Relaxed structures: CaZrPt6B

One point defect at a time was put into CaZrPt6B: B vacancy; Ca vacancy. The perfect cell has 36 atoms. Its lattice was held, and the atoms relaxed.

A neutral B vacancy in CaZrPt6B (P4mm), 36-atom cell, relaxed in PBEsol (Quantum ESPRESSO):
{"group": "I4mm", "cell": {"a": 7.973, "c": 17.713}, "sites": [["B", "2a", 0, 0, 0.7154], ["B", "4b", 0, 0.5, 0.2179], ["Ca", "8c", 0.2489, 0.2489, 0.6316], ["Pt", "2a", 0, 0, 0.1316], ["Pt", "2a", 0, 0, 0.3789], ["Pt", "2a", 0, 0, 0.6016], ["Pt", "2a", 0, 0, 0.8863], ["Pt", "4b", 0, 0.5, 0.1035], ["Pt", "4b", 0, 0.5, 0.3833], ["Pt", "8d", 0, 0.2467, 0.9975], ["Pt", "8d", 0, 0.2485, 0.7691], ["Pt", "8d", 0, 0.2488, 0.2643], ["Pt", "8d", 0, 0.2499, 0.493], ["Zr", "8c", 0.249, 0.249, 0.3847]]}

A neutral Ca vacancy in CaZrPt6B (P4mm), 36-atom cell, relaxed in PBEsol (Quantum ESPRESSO):
{"group": "I4mm", "cell": {"a": 7.973, "c": 17.713}, "sites": [["B", "8c", 0.2498, 0.2498, 0.9674], ["Ca", "2a", 0, 0, 0.8804], ["Ca", "4b", 0, 0.5, 0.3822], ["Pt", "8c", 0.2397, 0.2397, 0.3543], ["Pt", "8c", 0.2484, 0.2484, 0.6341], ["Pt", "8d", 0, 0.2482, 0.2434], ["Pt", "8d", 0, 0.2487, 0.5177], ["Pt", "8d", 0, 0.2497, 0.019], ["Pt", "8d", 0, 0.2504, 0.7463], ["Zr", "2a", 0, 0, 0.1352], ["Zr", "2a", 0, 0, 0.6363], ["Zr", "4b", 0, 0.5, 0.1359]]}
